Relaxed structures: Tl2PtCl5Br

Films of Tl2PtCl5Br with (100) faces were cut to different thicknesses. Each has the bulk's composition, and bare surfaces. Indices refer to the conventional cell of the ordered crystal (I4mm). On the cubic axes of the simpler crystal in which Cl and Br aren't told apart, (100) is of the type {110}. The in-plane lattice was held at the bulk's, and all atoms relaxed.

Tl2PtCl5Br (I4mm), relaxed in r2SCAN+rVV10:
{"group": "I4mm", "cell": {"a": 6.909, "c": 9.808}, "sites": [["Br", "2a", 0, 0, 0.497], ["Cl", "2a", 0, 0, 0.008], ["Cl", "8c", 0.2382, 0.2382, 0.2476], ["Pt", "2a", 0, 0, 0.2469], ["Tl", "4b", 0, 0.5, 0.4978]]}

The (100) surface of Tl2PtCl5Br (I4mm), 6.9 Å film, relaxed in HSE06:
18
Lattice="7.1403 0 0 0 10.1189 0 0 0 19.7263" pbc="T T F"
Cl 1.907 2.62 6.563
Cl 5.233 2.62 6.563
Br 3.57 0.105 8.06
Pt 3.57 2.56 8.165
Tl 0 0.352 8.251
Tl 0 4.735 8.276
Cl 3.57 4.89 8.255
Cl 1.924 2.504 9.819
Cl 5.216 2.504 9.819
Cl 1.646 7.564 9.907
Cl 5.494 7.564 9.907
Tl 3.57 9.794 11.45
Tl 3.57 5.411 11.475
Cl 0 9.95 11.471
Pt 0 7.619 11.561
Br 0 5.165 11.666
Cl 1.663 7.679 13.164
Cl 5.477 7.679 13.164

The (100) surface of Tl2PtCl5Br (I4mm), 6.9 Å film, relaxed in PBEsol:
18
Lattice="6.9041 0 0 0 9.8157 0 0 0 19.7263" pbc="T T F"
Cl 1.785 2.539 6.594
Cl 5.119 2.539 6.594
Br 3.452 0.033 8.082
Pt 3.452 2.483 8.188
Tl 0 0.337 8.294
Tl 0 4.599 8.34
Cl 3.452 4.81 8.274
Cl 1.816 2.432 9.846
Cl 5.088 2.432 9.846
Cl 1.636 7.34 9.88
Cl 5.268 7.34 9.88
Tl 3.452 5.245 11.433
Tl 3.452 9.507 11.386
Pt 0 7.391 11.538
Cl 0 9.718 11.452
Br 0 4.941 11.645
Cl 1.667 7.446 13.133
Cl 5.237 7.446 13.133

The (100) surface of Tl2PtCl5Br (I4mm), 6.9 Å film, relaxed in r2SCAN:
18
Lattice="7.0198 0 0 0 9.9551 0 0 0 19.7263" pbc="T T F"
Cl 1.836 2.579 6.554
Cl 5.184 2.579 6.554
Br 3.51 0.051 8.053
Pt 3.51 2.518 8.159
Tl 0 0.32 8.268
Tl 0 4.681 8.301
Cl 3.51 4.862 8.255
Cl 1.858 2.465 9.827
Cl 5.161 2.465 9.827
Cl 1.652 7.442 9.899
Cl 5.368 7.442 9.899
Tl 3.51 9.658 11.425
Tl 3.51 5.297 11.458
Cl 0 9.839 11.472
Pt 0 7.496 11.567
Br 0 5.028 11.673
Cl 1.674 7.557 13.173
Cl 5.346 7.557 13.173

The (100) surface of Tl2PtCl5Br (I4mm), 6.9 Å film, relaxed in r2SCAN+rVV10:
18
Lattice="6.9103 0 0 0 9.8064 0 0 0 19.7263" pbc="T T F"
Cl 1.786 2.537 6.553
Cl 5.125 2.537 6.553
Br 3.455 0.019 8.056
Pt 3.455 2.481 8.157
Cl 3.455 4.821 8.247
Tl 0 0.278 8.278
Tl 0 4.647 8.308
Cl 1.812 2.431 9.829
Cl 5.099 2.431 9.829
Cl 1.643 7.335 9.898
Cl 5.267 7.335 9.898
Tl 3.455 5.181 11.448
Tl 3.455 9.55 11.419
Cl 0 9.724 11.479
Pt 0 7.384 11.569
Br 0 4.922 11.67
Cl 1.669 7.44 13.173
Cl 5.241 7.44 13.173

The (100) surface of Tl2PtCl5Br (I4mm), 10.4 Å film, relaxed in HSE06:
27
Lattice="7.1403 0 0 0 10.1189 0 0 0 23.1784" pbc="T T F"
Cl 1.903 2.617 6.464
Cl 5.237 2.617 6.464
Br 3.57 0.104 7.981
Pt 3.57 2.561 8.063
Tl 0 4.723 8.124
Tl 0 0.331 8.2
Cl 3.57 4.892 8.169
Cl 1.917 2.507 9.71
Cl 5.223 2.507 9.71
Cl 1.639 7.632 9.947
Cl 5.502 7.632 9.947
Br 0 5.18 11.589
Tl 3.57 5.188 11.589
Pt 0 7.63 11.589
Cl 0 9.963 11.589
Tl 3.57 9.998 11.589
Cl 1.639 7.632 13.232
Cl 5.502 7.632 13.232
Cl 1.917 2.507 13.469
Cl 5.223 2.507 13.469
Tl 0 0.331 14.979
Cl 3.57 4.892 15.009
Pt 3.57 2.561 15.115
Tl 0 4.723 15.055
Br 3.57 0.104 15.197
Cl 1.903 2.617 16.714
Cl 5.237 2.617 16.714

The (100) surface of Tl2PtCl5Br (I4mm), 10.4 Å film, relaxed in PBEsol:
27
Lattice="6.9041 0 0 0 9.8157 0 0 0 23.1784" pbc="T T F"
Cl 1.782 2.529 6.57
Cl 5.122 2.529 6.57
Br 3.452 0.031 8.093
Pt 3.452 2.484 8.161
Tl 0 4.598 8.249
Tl 0 0.314 8.303
Cl 3.452 4.812 8.26
Cl 1.81 2.438 9.812
Cl 5.094 2.438 9.812
Cl 1.636 7.401 9.949
Cl 5.268 7.401 9.949
Br 0 4.957 11.589
Tl 3.452 5.049 11.589
Pt 0 7.4 11.589
Cl 0 9.729 11.589
Tl 3.452 9.697 11.589
Cl 1.636 7.401 13.229
Cl 5.268 7.401 13.229
Cl 1.81 2.438 13.367
Cl 5.094 2.438 13.367
Tl 0 0.314 14.876
Tl 0 4.598 14.929
Cl 3.452 4.812 14.918
Pt 3.452 2.484 15.017
Br 3.452 0.031 15.085
Cl 1.782 2.529 16.609
Cl 5.122 2.529 16.609

The (100) surface of Tl2PtCl5Br (I4mm), 10.4 Å film, relaxed in r2SCAN:
27
Lattice="7.0198 0 0 0 9.9551 0 0 0 23.1784" pbc="T T F"
Cl 1.833 2.575 6.5
Cl 5.187 2.575 6.5
Br 3.51 0.05 8.021
Pt 3.51 2.519 8.104
Tl 0 4.683 8.184
Cl 3.51 4.863 8.214
Tl 0 0.299 8.25
Cl 1.853 2.465 9.766
Cl 5.166 2.465 9.766
Cl 1.647 7.506 9.938
Cl 5.373 7.506 9.938
Br 0 5.044 11.589
Tl 3.51 5.085 11.589
Pt 0 7.504 11.589
Cl 0 9.85 11.589
Tl 3.51 9.86 11.589
Cl 1.647 7.506 13.24
Cl 5.373 7.506 13.24
Cl 1.853 2.465 13.412
Cl 5.166 2.465 13.412
Tl 0 0.299 14.928
Tl 0 4.683 14.995
Cl 3.51 4.863 14.965
Pt 3.51 2.519 15.075
Br 3.51 0.05 15.158
Cl 1.833 2.575 16.678
Cl 5.187 2.575 16.678

The (100) surface of Tl2PtCl5Br (I4mm), 10.4 Å film, relaxed in r2SCAN+rVV10:
27
Lattice="6.9103 0 0 0 9.8064 0 0 0 23.1784" pbc="T T F"
Cl 1.784 2.537 6.532
Cl 5.127 2.537 6.532
Br 3.455 0.018 8.05
Pt 3.455 2.481 8.134
Tl 0 4.657 8.225
Cl 3.455 4.822 8.242
Tl 0 0.263 8.277
Cl 1.807 2.427 9.8
Cl 5.103 2.427 9.8
Cl 1.642 7.389 9.94
Cl 5.268 7.389 9.94
Br 0 4.936 11.589
Tl 3.455 4.982 11.589
Pt 0 7.389 11.589
Cl 0 9.731 11.589
Tl 3.455 9.745 11.589
Cl 1.642 7.389 13.239
Cl 5.268 7.389 13.239
Cl 1.807 2.427 13.378
Cl 5.103 2.427 13.378
Tl 0 0.263 14.902
Cl 3.455 4.822 14.936
Pt 3.455 2.481 15.044
Tl 0 4.657 14.953
Br 3.455 0.018 15.129
Cl 1.784 2.537 16.646
Cl 5.127 2.537 16.646

The (100) surface of Tl2PtCl5Br (I4mm), 13.8 Å film, relaxed in HSE06:
36
Lattice="7.1403 0 0 0 10.1189 0 0 0 26.6305" pbc="T T F"
Cl 1.907 2.642 6.426
Cl 5.234 2.642 6.426
Br 3.57 0.109 7.909
Pt 3.57 2.564 8.025
Tl 0 4.744 8.099
Tl 0 0.306 8.158
Cl 3.57 4.893 8.162
Cl 1.92 2.488 9.676
Cl 5.22 2.488 9.676
Cl 1.638 7.626 9.853
Cl 5.502 7.626 9.853
Tl 3.57 5.119 11.54
Br 0 5.181 11.521
Pt 0 7.63 11.494
Cl 0 9.962 11.488
Tl 3.57 10.02 11.451
Cl 1.64 7.636 13.134
Cl 5.5 7.636 13.134
Cl 1.93 2.577 13.496
Cl 5.211 2.577 13.496
Tl 0 0.059 15.09
Br 3.57 0.121 15.11
Pt 3.57 2.571 15.136
Cl 3.57 4.902 15.143
Tl 0 4.96 15.18
Cl 1.932 2.566 16.778
Cl 5.208 2.566 16.778
Cl 1.65 7.548 16.954
Cl 5.49 7.548 16.954
Tl 3.57 5.366 18.473
Tl 3.57 9.803 18.532
Cl 0 9.952 18.468
Pt 0 7.623 18.605
Br 0 5.169 18.722
Cl 1.663 7.702 20.205
Cl 5.477 7.702 20.205

The (100) surface of Tl2PtCl5Br (I4mm), 13.8 Å film, relaxed in PBEsol:
36
Lattice="6.9041 0 0 0 9.8157 0 0 0 26.6305" pbc="T T F"
Cl 1.783 2.542 6.579
Cl 5.121 2.542 6.579
Br 3.452 0.034 8.083
Pt 3.452 2.486 8.169
Tl 0 0.306 8.312
Tl 0 4.613 8.275
Cl 3.452 4.812 8.285
Cl 1.812 2.431 9.823
Cl 5.092 2.431 9.823
Cl 1.637 7.393 9.925
Cl 5.267 7.393 9.925
Tl 3.452 9.722 11.518
Br 0 4.953 11.593
Tl 3.452 5.003 11.575
Pt 0 7.397 11.563
Cl 0 9.726 11.565
Cl 1.639 7.397 13.199
Cl 5.265 7.397 13.199
Cl 1.813 2.489 13.431
Cl 5.091 2.489 13.431
Br 3.452 0.045 15.037
Tl 0 0.095 15.055
Pt 3.452 2.489 15.067
Tl 0 4.814 15.113
Cl 3.452 4.818 15.066
Cl 1.815 2.485 16.706
Cl 5.089 2.485 16.706
Cl 1.64 7.338 16.807
Cl 5.264 7.338 16.807
Tl 3.452 5.213 18.318
Cl 0 9.72 18.346
Tl 3.452 9.521 18.356
Br 0 4.942 18.548
Pt 0 7.394 18.461
Cl 1.669 7.449 20.052
Cl 5.235 7.449 20.052

The (100) surface of Tl2PtCl5Br (I4mm), 13.8 Å film, relaxed in r2SCAN:
36
Lattice="7.0198 0 0 0 9.9551 0 0 0 26.6305" pbc="T T F"
Cl 1.834 2.587 6.482
Cl 5.186 2.587 6.482
Br 3.51 0.053 7.983
Pt 3.51 2.521 8.084
Tl 0 0.289 8.235
Tl 0 4.699 8.175
Cl 3.51 4.863 8.211
Cl 1.855 2.458 9.75
Cl 5.165 2.458 9.75
Cl 1.648 7.503 9.889
Cl 5.372 7.503 9.889
Pt 0 7.5 11.538
Cl 0 9.846 11.544
Tl 3.51 9.888 11.499
Br 0 5.04 11.553
Tl 3.51 5.048 11.555
Cl 1.649 7.496 13.187
Cl 5.371 7.496 13.187
Cl 1.861 2.519 13.443
Cl 5.159 2.519 13.443
Tl 0 0.07 15.076
Br 3.51 0.062 15.078
Pt 3.51 2.522 15.092
Tl 0 4.911 15.131
Cl 3.51 4.869 15.086
Cl 1.862 2.525 16.741
Cl 5.158 2.525 16.741
Cl 1.655 7.436 16.881
Cl 5.365 7.436 16.881
Tl 3.51 5.266 18.395
Cl 0 9.841 18.419
Pt 0 7.498 18.546
Tl 3.51 9.676 18.455
Br 0 5.031 18.647
Cl 1.676 7.565 20.148
Cl 5.344 7.565 20.148

The (100) surface of Tl2PtCl5Br (I4mm), 13.8 Å film, relaxed in r2SCAN+rVV10:
36
Lattice="6.9103 0 0 0 9.8064 0 0 0 26.6305" pbc="T T F"
Cl 1.784 2.547 6.536
Cl 5.126 2.547 6.536
Br 3.455 0.021 8.038
Pt 3.455 2.484 8.137
Tl 0 4.669 8.238
Tl 0 0.257 8.288
Cl 3.455 4.824 8.257
Cl 1.808 2.424 9.805
Cl 5.102 2.424 9.805
Cl 1.643 7.39 9.926
Cl 5.267 7.39 9.926
Tl 3.455 9.771 11.538
Br 0 4.932 11.582
Tl 3.455 4.954 11.583
Pt 0 7.385 11.573
Cl 0 9.728 11.586
Cl 1.645 7.373 13.221
Cl 5.266 7.373 13.221
Cl 1.81 2.47 13.41
Cl 5.1 2.47 13.41
Br 3.455 0.029 15.048
Tl 0 0.051 15.047
Cl 3.455 4.824 15.044
Pt 3.455 2.481 15.058
Tl 0 4.868 15.092
Cl 1.812 2.487 16.705
Cl 5.098 2.487 16.705
Cl 1.647 7.327 16.825
Cl 5.263 7.327 16.825
Tl 3.455 5.16 18.342
Tl 3.455 9.572 18.393
Cl 0 9.727 18.373
Pt 0 7.387 18.494
Br 0 4.924 18.592
Cl 1.671 7.45 20.094
Cl 5.239 7.45 20.094
